Relaxed structures: TiCuSn4

Films of TiCuSn4 with (101) faces were cut to different thicknesses. Each has the bulk's composition, and bare surfaces. The in-plane lattice was held at the bulk's, and all atoms relaxed.

TiCuSn4 (P4/mcc), relaxed in r2SCAN:
{"group": "P4/mcc", "cell": {"a": 6.861, "c": 5.366}, "sites": [["Cu", "2c", 0.5, 0.5, 0.25], ["Sn", "8m", 0.161, 0.3448, 0], ["Ti", "2a", 0, 0, 0.25]]}

The (101) surface of TiCuSn4 (P4/mcc), 4.2 Å film, relaxed in PBEsol:
12
Lattice="6.8066 0 0 0 8.6357 0 0 0 15.8894" pbc="T T F"
Sn 5.204 3.804 6.579
Sn 1.726 8.435 6.664
Cu 3.451 1.879 6.993
Ti 0.009 6.145 6.957
Sn 5.349 8.631 7.067
Sn 2.282 4.501 7.154
Sn 4.525 6.178 8.735
Sn 1.458 2.049 8.822
Cu 3.356 0.164 8.896
Ti 6.798 4.535 8.932
Sn 5.081 2.245 9.226
Sn 1.602 6.876 9.311

The (101) surface of TiCuSn4 (P4/mcc), 6.3 Å film, relaxed in PBEsol:
18
Lattice="6.8066 0 0 0 8.6357 0 0 0 17.9883" pbc="T T F"
Sn 5.286 3.786 6.585
Sn 2.139 8.208 6.767
Sn 5.68 0.199 6.999
Ti 0.133 6.194 6.967
Cu 3.53 1.858 7.169
Sn 2.448 4.551 7.401
Sn 1.047 1.885 8.454
Sn 4.631 6.345 8.554
Cu 3.671 0.198 8.994
Ti 0.072 4.516 8.994
Sn 4.631 2.687 9.434
Sn 1.047 7.147 9.534
Sn 2.448 4.481 10.588
Cu 3.53 7.173 10.819
Sn 5.68 0.197 10.989
Ti 0.133 2.838 11.022
Sn 2.139 0.824 11.221
Sn 5.286 5.245 11.403

The (101) surface of TiCuSn4 (P4/mcc), 8.4 Å film, relaxed in PBEsol:
24
Lattice="6.8066 0 0 0 8.6357 0 0 0 20.0873" pbc="T T F"
Sn 5.197 3.777 6.637
Sn 1.957 8.375 6.71
Sn 5.274 0.123 6.87
Ti 6.752 6.285 6.881
Sn 2.254 4.632 7.201
Cu 3.39 1.935 7.279
Sn 0.917 2.009 8.413
Sn 4.493 6.327 8.661
Ti 6.762 4.615 8.964
Cu 3.487 0.198 9.109
Sn 1.066 7.207 9.392
Sn 4.491 2.822 9.548
Sn 2.315 4.561 10.539
Sn 5.74 0.176 10.696
Cu 3.32 7.185 10.978
Ti 0.045 2.768 11.123
Sn 2.314 1.056 11.426
Sn 5.89 5.374 11.674
Cu 3.417 5.448 12.809
Sn 4.553 2.751 12.886
Ti 0.055 1.099 13.206
Sn 1.532 7.26 13.217
Sn 4.849 7.645 13.377
Sn 1.609 3.606 13.451

The (101) surface of TiCuSn4 (P4/mcc), 8.4 Å film, relaxed in r2SCAN:
24
Lattice="6.8617 0 0 0 8.7095 0 0 0 20.0873" pbc="T T F"
Sn 5.09 3.931 6.605
Sn 1.743 8.573 6.69
Sn 5.012 8.632 6.671
Ti 6.743 6.349 6.831
Sn 2.222 4.729 7.152
Cu 3.493 1.924 7.256
Sn 1.067 2.116 8.449
Sn 4.542 6.386 8.691
Ti 6.812 4.66 8.957
Cu 3.524 0.182 9.098
Sn 1.054 7.269 9.362
Sn 4.534 2.823 9.535
Sn 2.328 4.624 10.552
Sn 5.808 0.177 10.725
Cu 3.338 7.265 10.99
Ti 0.049 2.787 11.13
Sn 2.32 1.061 11.396
Sn 5.795 5.331 11.638
Cu 3.369 5.522 12.831
Sn 4.64 2.717 12.935
Ti 0.119 1.097 13.256
Sn 1.85 7.524 13.416
Sn 5.119 7.583 13.397
Sn 1.772 3.515 13.482
